Relaxed structures: Co2Ge3O8

Films of Co2Ge3O8 were cut with (100) or (110) faces. Each has the bulk's composition, and bare surfaces. Indices refer to the conventional cell of the ordered crystal (C2/m). The in-plane lattice was held at the bulk's, and all atoms relaxed.

The (100) surface of Co2Ge3O8 (C2/m), 14.3 Å film, spin-polarized, relaxed in HSE06:
39
Lattice="4.8984 0 0 0 5.7222 0 0 0 26.4425" pbc="T T F"
Co 0.638 0 6.825
O 2.464 0 7.342
O 4.65 1.566 7.349
O 4.65 4.156 7.349
O 2.258 2.861 7.437
Ge 0.64 2.861 8.331
Ge 3.108 1.403 8.416
Ge 3.108 4.319 8.416
O 3.79 0 9.418
O 3.954 2.861 9.356
O 1.526 1.569 9.463
O 1.526 4.153 9.463
Co 0.607 0 10.394
Co 1.534 2.861 11.214
O 0.627 1.286 12.126
O 0.627 4.436 12.126
O 3.239 2.861 12.224
O 3.105 0 12.28
Ge 1.506 0 13.221
Ge 3.955 1.477 13.221
Ge 3.955 4.245 13.221
O 4.804 0 14.163
O 4.671 2.861 14.218
O 2.384 1.286 14.317
O 2.384 4.436 14.317
Co 1.477 2.861 15.228
Co 2.405 0 16.049
O 4.12 0 17.024
O 1.486 1.569 16.979
O 1.486 4.153 16.979
O 3.955 2.861 17.087
Ge 4.802 1.403 18.026
Ge 4.802 4.319 18.026
Ge 2.371 2.861 18.111
O 0.753 2.861 19.006
O 0.547 0 19.1
O 3.26 1.566 19.093
O 3.26 4.156 19.093
Co 2.374 0 19.617

The (100) surface of Co2Ge3O8 (C2/m), 14.3 Å film, spin-polarized, relaxed in PBEsol:
39
Lattice="4.9245 0 0 0 5.7311 0 0 0 26.4425" pbc="T T F"
Co 0.812 0 6.95
O 2.613 0 7.436
O 4.841 1.54 7.424
O 4.841 4.191 7.424
O 2.439 2.866 7.515
Ge 0.802 2.866 8.401
Ge 3.282 1.406 8.519
Ge 3.282 4.325 8.519
O 3.972 0 9.543
O 4.146 2.866 9.464
O 1.678 1.569 9.573
O 1.678 4.163 9.573
Co 0.766 0 10.405
Co 1.548 2.866 11.255
O 0.64 1.296 12.107
O 0.64 4.435 12.107
O 3.226 2.866 12.227
O 3.119 0 12.262
Ge 1.514 0 13.221
Ge 3.976 1.473 13.221
Ge 3.976 4.258 13.221
O 4.833 0 14.18
O 4.726 2.866 14.216
O 2.387 1.296 14.335
O 2.387 4.435 14.335
Co 1.48 2.866 15.187
Co 2.262 0 16.038
O 3.98 0 16.9
O 1.349 1.569 16.869
O 1.349 4.163 16.869
O 3.806 2.866 16.979
Ge 4.67 1.406 17.924
Ge 4.67 4.325 17.924
Ge 2.226 2.866 18.042
O 0.589 2.866 18.927
O 0.414 0 19.006
O 3.111 1.54 19.018
O 3.111 4.191 19.018
Co 2.215 0 19.492

The (100) surface of Co2Ge3O8 (C2/m), 14.3 Å film, spin-polarized, relaxed in r2SCAN:
39
Lattice="4.9051 0 0 0 5.7304 0 0 0 26.4425" pbc="T T F"
Co 0.729 0 6.848
O 2.535 0 7.383
O 4.735 1.541 7.389
O 4.735 4.189 7.389
O 2.344 2.865 7.469
Ge 0.721 2.865 8.357
Ge 3.188 1.402 8.467
Ge 3.188 4.329 8.467
O 4.05 2.865 9.399
O 3.863 0 9.479
O 1.6 1.572 9.505
O 1.6 4.158 9.505
Co 0.69 0 10.398
Co 1.534 2.865 11.237
O 0.63 1.291 12.122
O 0.63 4.439 12.122
O 3.236 2.865 12.222
O 3.107 0 12.271
Ge 1.508 0 13.221
Ge 3.96 1.478 13.221
Ge 3.96 4.253 13.221
O 4.814 0 14.171
O 4.684 2.865 14.22
O 2.385 1.291 14.32
O 2.385 4.439 14.32
Co 1.482 2.865 15.205
Co 2.325 0 16.044
O 1.416 1.572 16.938
O 1.416 4.158 16.938
O 4.058 0 16.963
O 3.871 2.865 17.044
Ge 4.732 1.402 17.975
Ge 4.732 4.329 17.975
Ge 2.295 2.865 18.085
O 0.671 2.865 18.973
O 0.481 0 19.06
O 3.185 1.541 19.054
O 3.185 4.189 19.054
Co 2.287 0 19.595

The (110) surface of Co2Ge3O8 (C2/m), 14.7 Å film, spin-polarized, relaxed in HSE06:
39
Lattice="4.8986 -0.0635 0 -0.8247 5.6323 0 0 0 26.7066" pbc="T T F"
O 2.952 0.745 6.425
O 3.844 3.316 6.798
Co 3.523 5.315 7.085
Ge 2.448 2.121 7.307
O 0.735 1.457 7.768
O 1.569 3.805 7.939
Ge -0.073 3.066 8.355
O 3.244 2.16 9.004
O 3.944 4.59 9.008
Ge 2.371 3.743 9.728
Co 0.779 0.592 9.876
O 0.794 2.724 10.061
O 1.653 5.323 10.38
O 3.066 3.606 11.428
O 4.769 0.572 11.693
Co -0.12 2.795 11.886
Ge 2.362 5.185 12.088
O 0.785 4.361 12.803
O 2.358 1.125 12.866
Ge 0.748 0.337 13.353
O 3.213 5.118 13.841
O -0.112 1.945 13.903
Ge 3.209 1.058 14.618
Co 0.792 3.511 14.821
O 1.627 0.038 15.013
O 2.505 2.636 15.278
O 3.918 0.92 16.327
O -0.122 3.582 16.645
Co 0.718 0.081 16.83
Ge 3.2 2.499 16.978
O 1.627 1.652 17.699
O 2.327 4.082 17.703
Ge 0.745 3.24 18.351
O 4.002 2.437 18.768
O -0.062 4.849 18.938
Ge 3.122 4.122 19.399
Co 2.048 0.927 19.622
O 1.727 2.926 19.909
O 2.619 5.498 20.282

The (110) surface of Co2Ge3O8 (C2/m), 14.7 Å film, spin-polarized, relaxed in PBEsol:
39
Lattice="4.9245 -0.0001 0 -0.7569 5.5622 0 0 0 26.7066" pbc="T T F"
O 3.246 0.8 6.356
O 4.023 3.425 6.764
Co 3.826 5.404 7.112
Ge 2.62 2.169 7.243
O 0.911 1.44 7.669
O 1.707 3.835 7.923
Ge 0.076 3.04 8.326
O 3.417 2.162 8.963
O 4.113 4.646 9.014
Ge 2.523 3.743 9.696
Co 0.823 0.611 9.921
O 0.925 2.664 10.048
O 1.748 5.301 10.373
O 3.229 3.585 11.412
O 4.809 0.657 11.683
Co 0.004 2.754 11.851
Ge 2.46 5.145 12.094
O 0.878 4.283 12.79
O 2.363 1.17 12.859
Ge 0.757 0.343 13.353
O 3.318 5.078 13.848
O -0.121 1.965 13.916
Ge 3.222 1.103 14.613
Co 0.753 3.494 14.855
O 1.63 0.029 15.024
O 2.452 2.663 15.294
O 3.934 0.947 16.333
O -0.168 3.584 16.658
Co 0.69 0.075 16.786
Ge 3.158 2.505 17.011
O 1.568 1.602 17.693
O 2.265 4.086 17.744
Ge 0.681 3.208 18.381
O 3.975 2.413 18.783
O -0.154 4.808 19.038
Ge 3.061 4.079 19.464
Co 1.855 0.844 19.594
O 1.658 2.823 19.942
O 2.435 5.448 20.351

The (110) surface of Co2Ge3O8 (C2/m), 14.7 Å film, spin-polarized, relaxed in r2SCAN:
39
Lattice="4.9051 -0.0363 0 -0.7949 5.6021 0 0 0 26.7066" pbc="T T F"
O 3.037 0.732 6.406
O 3.909 3.322 6.789
Co 3.633 5.323 7.104
Ge 2.509 2.11 7.289
O 0.796 1.422 7.75
O 1.617 3.792 7.938
Ge -0.02 3.033 8.35
O 3.306 2.135 8.997
O 4.001 4.584 9.018
Ge 2.423 3.72 9.726
Co 0.791 0.579 9.886
O 0.844 2.685 10.065
O 1.687 5.297 10.379
O 3.122 3.585 11.431
O 4.779 0.594 11.688
Co -0.069 2.775 11.881
Ge 2.402 5.164 12.091
O 0.825 4.329 12.805
O 2.357 1.143 12.859
Ge 0.751 0.339 13.353
O 3.256 5.101 13.848
O -0.117 1.952 13.902
Ge 3.21 1.081 14.616
Co 0.777 3.506 14.825
O 1.629 0.049 15.019
O 2.49 2.659 15.275
O 3.926 0.947 16.328
O -0.136 3.596 16.642
Co 0.712 0.1 16.82
Ge 3.19 2.525 16.981
O 1.612 1.661 17.688
O 2.307 4.109 17.71
Ge 0.728 3.248 18.356
O 3.996 2.452 18.768
O -0.088 4.859 18.957
Ge 3.104 4.134 19.418
Co 1.98 0.922 19.603
O 1.704 2.923 19.918
O 2.576 5.513 20.301
